Na2Mg2SbAs (Pccm)

Na2Mg2SbAs was built from NaMgAs (P4/nmm) by making a 2 + 2 superlattice of As and Sb (110) planes.

How was it computed?
The geometry is from PBEsol (VASP, 370 eV cutoff) under symmetry constraints. Single-point runs followed with the hybrid PBEsol0 (VASP). Values from the machine-learned potential PET-MAD-S 1.6 follow a separate relaxation.

Computing times, on virtual CPUs of a shared server
Method | k-points | One run
PBEsol (VASP) | 4×3×2 | 4.9 min on 1 CPU
r2SCAN (VASP) | 4×3×2 | 6.9 min on 2 CPUs
PBEsol0 (VASP) | 2×2×1 | 15 min on 1 CPU
PET-MAD-S 1.6 | n/a | under 1 s on 1 CPU
One run is the wall time to compute the 24-atom cell from scratch, at fixed geometry with those k-points, plus any analysis of its bands, orbitals and charges, which differs between methods.

Where are the atoms?
The crystal is orthorhombic (Pccm). Its primitive cell in extended XYZ format, in Å:
24
Lattice="6.3548 0 0 0 7.3794 0 0 0 12.7314" pbc="T T T"
Na 1.589 4.79 1.484
Na 1.589 4.648 8.042
Na 4.766 4.79 4.881
Na 4.766 4.648 11.055
Na 4.766 2.589 1.484
Na 4.766 2.731 8.042
Na 1.589 2.589 4.881
Na 1.589 2.731 11.055
Mg 3.177 0 12.595
Mg 3.177 0 6.502
Mg 0 0 3.183
Mg 0 0 9.549
Mg 0 0 12.595
Mg 0 0 6.502
Mg 3.177 0 3.183
Mg 3.177 0 9.549
Sb 1.589 1.719 1.529
Sb 4.766 1.719 4.837
Sb 4.766 5.661 1.529
Sb 1.589 5.661 4.837
As 1.589 1.57 8.023
As 4.766 1.57 11.074
As 4.766 5.809 8.023
As 1.589 5.809 11.074

What does the calculation predict?
Property | Method and value
Band gap (eV) | PBEsol gives 1.03, PBEsol0 gives 2.44
Formation energy (eV/atom) | PBEsol gives −0.557, PET-MAD-S 1.6 gives −0.722
Volume per atom (Å³) | PBEsol gives 24.88, PET-MAD-S 1.6 gives 24.95
Bulk modulus (GPa) | PET-MAD-S 1.6 gives 30

In PBEsol the gap is direct in this ordered cell; the valence edge is mainly Sb p and As p; the conduction edge is mainly As s, Sb s and Na s.

What is known of its stability?
At 0 K, PET-MAD-S 1.6 finds no imaginary vibration in a supercell of 48 atoms.